Relaxed structures: Cs5KBi2

In Cs5KBi2, every Bi atom was replaced by P, As or Sb. Each began in the structure of Cs5KBi2, and the atoms and the lattice relaxed within its symmetry.

Cs5KBi2 (P-6m2), relaxed in PBEsol (VASP):
{"group": "P-6m2", "cell": {"a": 6.464, "c": 11.837}, "sites": [["Bi", "1c", "1/3", "2/3", 0], ["Bi", "1f", "2/3", "1/3", 0.5], ["Cs", "1a", 0, 0, 0], ["Cs", "2h", "1/3", "2/3", 0.3333], ["Cs", "2i", "2/3", "1/3", 0.1657], ["K", "1b", 0, 0, 0.5]]}

Cs5KBi2 (P-6m2), relaxed in BEEF-vdW (VASP):
{"group": "P-6m2", "cell": {"a": 6.763, "c": 12.399}, "sites": [["Bi", "1c", "1/3", "2/3", 0], ["Bi", "1f", "2/3", "1/3", 0.5], ["Cs", "1a", 0, 0, 0], ["Cs", "2h", "1/3", "2/3", 0.3316], ["Cs", "2i", "2/3", "1/3", 0.1683], ["K", "1b", 0, 0, 0.5]]}

Cs5KP2 (P-6m2), relaxed in PBEsol (VASP):
{"group": "P-6m2", "cell": {"a": 5.923, "c": 11.009}, "sites": [["Cs", "1a", 0, 0, 0], ["Cs", "2h", "1/3", "2/3", 0.3316], ["Cs", "2i", "2/3", "1/3", 0.1673], ["K", "1b", 0, 0, 0.5], ["P", "1c", "1/3", "2/3", 0], ["P", "1f", "2/3", "1/3", 0.5]]}

Cs5KP2 (P-6m2), relaxed in BEEF-vdW (VASP):
{"group": "P-6m2", "cell": {"a": 6.208, "c": 11.429}, "sites": [["Cs", "1a", 0, 0, 0], ["Cs", "2h", "1/3", "2/3", 0.33], ["Cs", "2i", "2/3", "1/3", 0.17], ["K", "1b", 0, 0, 0.5], ["P", "1c", "1/3", "2/3", 0], ["P", "1f", "2/3", "1/3", 0.5]]}

Cs5KAs2 (P-6m2), relaxed in PBEsol (VASP):
{"group": "P-6m2", "cell": {"a": 6.057, "c": 11.2}, "sites": [["As", "1c", "1/3", "2/3", 0], ["As", "1f", "2/3", "1/3", 0.5], ["Cs", "1a", 0, 0, 0], ["Cs", "2h", "1/3", "2/3", 0.3318], ["Cs", "2i", "2/3", "1/3", 0.1669], ["K", "1b", 0, 0, 0.5]]}

Cs5KAs2 (P-6m2), relaxed in BEEF-vdW (VASP):
{"group": "P-6m2", "cell": {"a": 6.358, "c": 11.68}, "sites": [["As", "1c", "1/3", "2/3", 0], ["As", "1f", "2/3", "1/3", 0.5], ["Cs", "1a", 0, 0, 0], ["Cs", "2h", "1/3", "2/3", 0.3302], ["Cs", "2i", "2/3", "1/3", 0.1698], ["K", "1b", 0, 0, 0.5]]}

Cs5KSb2 (P-6m2), relaxed in PBEsol (VASP):
{"group": "P-6m2", "cell": {"a": 6.352, "c": 11.655}, "sites": [["Cs", "1a", 0, 0, 0], ["Cs", "2h", "1/3", "2/3", 0.3334], ["Cs", "2i", "2/3", "1/3", 0.1654], ["K", "1b", 0, 0, 0.5], ["Sb", "1c", "1/3", "2/3", 0], ["Sb", "1f", "2/3", "1/3", 0.5]]}

Cs5KSb2 (P-6m2), relaxed in BEEF-vdW (VASP):
{"group": "P-6m2", "cell": {"a": 6.625, "c": 12.16}, "sites": [["Cs", "1a", 0, 0, 0], ["Cs", "2h", "1/3", "2/3", 0.3318], ["Cs", "2i", "2/3", "1/3", 0.1681], ["K", "1b", 0, 0, 0.5], ["Sb", "1c", "1/3", "2/3", 0], ["Sb", "1f", "2/3", "1/3", 0.5]]}

Cs5KSb2 (P-6m2), held on the lattice of Cs5KBi2, relaxed in r2SCAN (VASP):
{"group": "P-6m2", "cell": {"a": 6.578, "c": 12.057}, "sites": [["Cs", "1a", 0, 0, 0], ["Cs", "2h", "1/3", "2/3", 0.3336], ["Cs", "2i", "2/3", "1/3", 0.1653], ["K", "1b", 0, 0, 0.5], ["Sb", "1c", "1/3", "2/3", 0], ["Sb", "1f", "2/3", "1/3", 0.5]]}

Cs5KSb2 (P-6m2), held on the lattice of Cs5KBi2, relaxed in PBEsol (VASP):
{"group": "P-6m2", "cell": {"a": 6.465, "c": 11.836}, "sites": [["Cs", "1a", 0, 0, 0], ["Cs", "2h", "1/3", "2/3", 0.3332], ["Cs", "2i", "2/3", "1/3", 0.1659], ["K", "1b", 0, 0, 0.5], ["Sb", "1c", "1/3", "2/3", 0], ["Sb", "1f", "2/3", "1/3", 0.5]]}

Cs5KSb2 (P-6m2), held on the lattice of Cs5KBi2, relaxed in BEEF-vdW (VASP):
{"group": "P-6m2", "cell": {"a": 6.765, "c": 12.395}, "sites": [["Cs", "1a", 0, 0, 0], ["Cs", "2h", "1/3", "2/3", 0.3313], ["Cs", "2i", "2/3", "1/3", 0.1688], ["K", "1b", 0, 0, 0.5], ["Sb", "1c", "1/3", "2/3", 0], ["Sb", "1f", "2/3", "1/3", 0.5]]}
